Relaxed structures: BaZrO3

One point defect at a time was put into BaZrO3: O interstitial; Ar interstitial; F interstitial. The perfect cell has 40 atoms. Its lattice was held, and the atoms relaxed.

A neutral O interstitial in BaZrO3 (Pm-3m), 40-atom cell, relaxed in r2SCAN (VASP):
{"group": "Pmmm", "cell": {"a": 8.413, "b": 8.413, "c": 8.413}, "sites": [["Ba", "4y", 0.2585, 0.2623, 0], ["Ba", "4z", 0.2516, 0.2452, 0.5], ["O", "1b", 0.5, 0, 0], ["O", "1c", 0, 0, 0.5], ["O", "1d", 0.5, 0, 0.5], ["O", "1e", 0, 0.5, 0], ["O", "1f", 0.5, 0.5, 0], ["O", "1g", 0, 0.5, 0.5], ["O", "1h", 0.5, 0.5, 0.5], ["O", "2i", 0.0869, 0, 0], ["O", "4u", 0, 0.2486, 0.2445], ["O", "4v", 0.5, 0.2512, 0.2488], ["O", "4w", 0.2523, 0, 0.2714], ["O", "4x", 0.2501, 0.5, 0.2477], ["Zr", "2q", 0, 0, 0.2537], ["Zr", "2r", 0, 0.5, 0.2502], ["Zr", "2s", 0.5, 0, 0.2517], ["Zr", "2t", 0.5, 0.5, 0.2531]]}

A neutral O interstitial in BaZrO3 (Pm-3m), 40-atom cell, relaxed in PBEsol (GPAW):
{"group": "Pmmm", "cell": {"a": 8.359, "b": 8.359, "c": 8.359}, "sites": [["Ba", "4y", 0.2586, 0.2628, 0], ["Ba", "4z", 0.2517, 0.245, 0.5], ["O", "1b", 0.5, 0, 0], ["O", "1c", 0, 0, 0.5], ["O", "1d", 0.5, 0, 0.5], ["O", "1e", 0, 0.5, 0], ["O", "1f", 0.5, 0.5, 0], ["O", "1g", 0, 0.5, 0.5], ["O", "1h", 0.5, 0.5, 0.5], ["O", "2i", 0.0864, 0, 0], ["O", "4u", 0, 0.2486, 0.2439], ["O", "4v", 0.5, 0.2512, 0.2489], ["O", "4w", 0.2523, 0, 0.2714], ["O", "4x", 0.2501, 0.5, 0.2473], ["Zr", "2q", 0, 0, 0.2532], ["Zr", "2r", 0, 0.5, 0.2503], ["Zr", "2s", 0.5, 0, 0.2515], ["Zr", "2t", 0.5, 0.5, 0.2531]]}

A neutral Ar interstitial in BaZrO3 (Pm-3m), 40-atom cell, relaxed in r2SCAN (VASP):
41
Lattice="8.4126 0 0 0 8.4126 0 0 0 8.4126" pbc="T T T"
Ba 4.195 4.203 0.034
Ba 4.195 8.405 0.01
O 2.453 0.023 2.052
O 5.938 0.023 2.052
Zr 2.117 2.074 2.054
Zr 6.274 2.074 2.054
O 4.195 2.195 2.053
O 8.402 2.204 2.053
O 2.296 4.179 2.057
O 6.094 4.179 2.057
O 8.402 5.533 2.052
Zr 2.097 6.221 2.055
O 4.195 6.181 2.058
Zr 6.294 6.221 2.055
Ar 8.402 7.91 2.057
Ba 4.195 4.203 4.076
O 2.037 6.368 4.148
O 6.354 6.368 4.148
Ba 4.195 8.405 4.097
O 2.081 2.125 4.175
O 6.309 2.125 4.175
Ba 8.402 4.183 4.157
Ba 8.402 0.181 4.624
O 2.082 0.064 6.263
O 6.309 0.064 6.263
Zr 2.159 2.204 6.261
O 4.195 2.184 6.261
Zr 6.232 2.204 6.261
O 8.402 2.192 6.261
O 2.104 4.266 6.259
O 6.287 4.266 6.259
Zr 2.113 6.332 6.261
Zr 6.277 6.332 6.261
O 4.195 6.374 6.257
O 8.402 6.412 6.264
Ba 8.402 0.183 7.903
O 2.081 2.129 8.346
O 6.31 2.129 8.346
Ba 8.402 4.183 8.362
O 2.043 6.364 8.373
O 6.348 6.364 8.373

A neutral Ar interstitial in BaZrO3 (Pm-3m), 40-atom cell, relaxed in PBEsol (GPAW):
41
Lattice="8.359 0 0 0 8.359 0 0 0 8.359" pbc="T T T"
Ba 4.169 4.175 0.033
Ba 4.169 8.349 0.012
O 2.426 0.024 2.041
O 5.911 0.024 2.041
Zr 2.101 2.059 2.041
Zr 6.236 2.059 2.041
O 4.169 2.173 2.043
O 8.348 2.178 2.039
O 2.287 4.152 2.041
O 6.051 4.152 2.041
O 8.348 5.477 2.042
O 4.169 6.149 2.041
Zr 2.078 6.179 2.041
Zr 6.259 6.179 2.041
Ar 8.348 7.83 2.042
Ba 4.169 4.175 4.049
O 2.066 2.118 4.148
O 6.271 2.118 4.148
Ba 8.348 4.152 4.146
O 2.023 6.331 4.122
O 6.314 6.331 4.122
Ba 4.169 8.349 4.071
Ba 8.348 0.184 4.586
O 2.074 0.067 6.221
O 6.263 0.067 6.221
Zr 2.145 2.191 6.221
O 4.169 2.177 6.219
Zr 6.192 2.191 6.221
O 8.348 2.184 6.222
O 2.084 4.242 6.221
O 6.254 4.242 6.221
Zr 2.099 6.294 6.221
O 4.169 6.336 6.222
Zr 6.238 6.294 6.221
O 8.348 6.374 6.221
Ba 8.348 0.184 7.857
O 2.069 2.118 8.293
O 6.268 2.118 8.293
Ba 8.348 4.152 8.296
O 2.022 6.331 8.32
O 6.315 6.331 8.32

A neutral F interstitial in BaZrO3 (Pm-3m), 40-atom cell, spin-polarized, relaxed in r2SCAN (VASP):
41
Lattice="8.4126 0 0 0 8.4126 0 0 0 8.4126" pbc="T T T"
O 2.11 0.026 1.24
O 2.11 4.232 1.975
O 6.316 0.026 2.071
O 0.02 2.066 2.085
Zr 2.11 2.119 2.066
O 4.199 2.066 2.085
Zr 6.316 2.131 2.071
O 6.316 4.232 2.086
Zr 2.11 6.345 2.066
Zr 6.316 6.333 2.071
O 0.02 6.398 2.085
O 4.199 6.398 2.085
F 2.11 0.026 3.248
O 6.316 2.102 4.179
O 2.11 2.406 4.175
Ba 0.048 4.232 4.168
Ba 4.171 4.232 4.168
O 2.11 6.058 4.175
O 6.316 6.362 4.179
Ba 4.383 0.026 4.269
Ba 8.249 0.026 4.269
O 2.11 0.026 6.245
O 6.316 0.026 6.29
Zr 2.11 2.139 6.255
O 4.223 2.12 6.271
O 8.409 2.12 6.271
Zr 6.316 2.167 6.287
O 2.11 4.232 6.345
O 6.316 4.232 6.273
Zr 2.11 6.325 6.255
O 4.223 6.344 6.271
Zr 6.316 6.297 6.287
O 8.409 6.344 6.271
Ba 4.316 0.026 8.307
Ba 8.317 0.026 8.307
O 6.316 2.123 8.385
O 2.11 2.263 8.355
Ba 0.071 4.232 8.371
Ba 4.149 4.232 8.371
O 2.11 6.201 8.355
O 6.316 6.341 8.385

A neutral F interstitial in BaZrO3 (Pm-3m), 40-atom cell, spin-polarized, relaxed in PBEsol (GPAW):
41
Lattice="8.359 0 0 0 8.359 0 0 0 8.359" pbc="T T T"
O 2.096 0.025 1.18
O 2.096 4.205 1.947
O 6.276 0.025 2.065
O 0.018 2.05 2.075
Zr 2.096 2.029 2.051
O 4.175 2.05 2.075
Zr 6.276 2.115 2.056
O 6.276 4.205 2.074
Zr 6.276 6.295 2.056
O 0.018 6.36 2.075
Zr 2.096 6.381 2.051
O 4.175 6.36 2.075
F 2.096 0.025 3.305
O 2.096 2.408 4.147
Ba 0.047 4.205 4.113
Ba 4.145 4.205 4.113
O 2.096 6.002 4.147
Ba 4.382 0.025 4.242
Ba 8.17 0.025 4.242
O 6.276 2.09 4.152
O 6.276 6.32 4.152
O 2.096 0.025 6.221
O 6.276 0.025 6.243
Zr 2.096 2.117 6.201
O 4.194 2.105 6.23
O 8.358 2.105 6.23
Zr 6.276 2.157 6.249
O 6.276 4.205 6.228
Zr 2.096 6.293 6.201
O 4.194 6.305 6.23
Zr 6.276 6.253 6.249
O 8.358 6.305 6.23
O 2.096 4.205 6.318
Ba 4.282 0.025 8.254
Ba 8.27 0.025 8.254
O 6.276 2.113 8.333
O 2.096 2.276 8.301
Ba 0.068 4.205 8.34
Ba 4.124 4.205 8.34
O 2.096 6.134 8.301
O 6.276 6.297 8.333
